RuSiO4 (I41md)

RuSiO4 was derived from SiO2 (P42/mnm) by replacing 50% of the Si by Ru in an ordered pattern.

VASP relaxed the cell in PBEsol, with PBE PAW potentials (O, Si, Ru_pv), a 520 eV cutoff, Gaussian smearing of 0.1 eV. A copy was also relaxed with the machine-learned potential PET-OMAD-S and LDA (Quantum ESPRESSO).

Computing times, on virtual CPUs of a shared Intel Xeon server
Method | k-points | One run
PBEsol (VASP) | 8×8×8 | not given
LDA (Quantum ESPRESSO) | 8×8×8 | 70 s on 4 CPUs
r2SCAN+rVV10 (VASP) | 8×8×8 | not given
PET-OMAD-S | n/a | under 1 s on 1 CPU
One run is the wall time to compute the 12-atom cell from scratch, at fixed geometry with those k-points, plus any analysis of its bands, orbitals and charges, which differs between methods.

The thermal expansion is from quasi-harmonic theory to first order, for the perfect crystal. Against 85 measured crystals, PBEsol's mean coefficient was typically 8% off in insulators and 12% in metals, mostly too low, and one time in ten a quarter off or more. The phonons were computed in supercells, with k-meshes of their own and a smearing of 0.3 eV. The learned potential's expansion is only a rough guide: typically 10% off PBEsol's, and at times a third or more. A metal's electrons add a small part, which the learned potential leaves out. The heat capacity is that of harmonic phonons and any free electrons at the static lattice, with the work of expansion. Against 97 measured crystals, PBEsol's heat capacity was typically 1.5% off, and one time in ten 5% or more.

Tetragonal, I41md (No. 109), with a = 6.122 Å, c = 5.814 Å
O 8b (0.191, 0, 0.731), 8b (0.198, 0, 0.273)
Si 4a (0, 0, 0.496)
Ru 4a (0, 0, 0.996)

Method | Formation energy (eV/atom) | Volume per atom (Å³) | Mean linear thermal expansion coefficient at 300 K (10⁻⁶/K) | Heat capacity at constant pressure at 300 K (J/(K·mol of atoms))
PBEsol | −1.911 | 9.08 | 4.18 | 16.4
PET-OMAD-S | n/a | 9.11 | 4.24 | 16.5
LDA | −2.203 | 8.88 | n/a | n/a

It has no band gap in PBEsol, and the states at the Fermi level are mainly Ru d and O p.

At 0 K, PBEsol finds no imaginary vibration at the zone centre. Its PBEsol energy of mixing from SiO2 and RuO2 in the P42/mnm structure is +78 meV/atom.